Crystal record: Cu4InGe (P-6m2)

The starting structure is that of Ni2In (P6_3/mmc), with half of the In replaced by Ge and Ni replaced by Cu in one ordered arrangement.

VASP relaxed the cell in PBE, with PBE PAW potentials (Cu, Ge_d, In_d), a 520 eV cutoff, Gaussian smearing of 0.1 eV. A copy was also relaxed with the machine-learned potential PET-MAD-S 1.6.

Computing times, on virtual CPUs of a shared server
Method | k-points | One run
PBE (VASP) | 10×10×7 | 2 min on 1 CPU
r2SCAN (VASP) | 10×10×7 | 5.2 min on 2 CPUs
PET-MAD-S 1.6 | n/a | under 1 s on 1 CPU
One run is the wall time to compute the 6-atom cell from scratch, at fixed geometry with those k-points, plus any analysis of its bands, orbitals and charges, which differs between methods.

A machine-learned potential finds that this structure, once disturbed, distorts and gains at least 67 meV per atom. The density of states is a broadened average over interpolated bands, and can be 20% or more from the value at the Fermi level itself.

The crystal is hexagonal (P-6m2). Its primitive cell in POSCAR format:
Cu4InGe
1.0
4.3692 0 0
-2.1846 3.7839 0
0 0 5.3794
Cu Ge In
4 1 1
Direct
0 0 0.247
0 0 0.753
0.6667 0.3333 0.5
0.3333 0.6667 0
0.6667 0.3333 0
0.3333 0.6667 0.5

At 0 K, PET-MAD-S 1.6 finds it unstable, with imaginary vibration at the zone centre (down to 71i cm⁻¹). In PBE it is unstable against its elements.

Property | PBE | PET-MAD-S 1.6
Formation energy (eV/atom) | 0.124 | 0.129
Volume per atom (Å³) | 14.82 | 14.06
Density of states at E_F (states/eV per atom) | 0.31 | n/a

It has no band gap in PBE.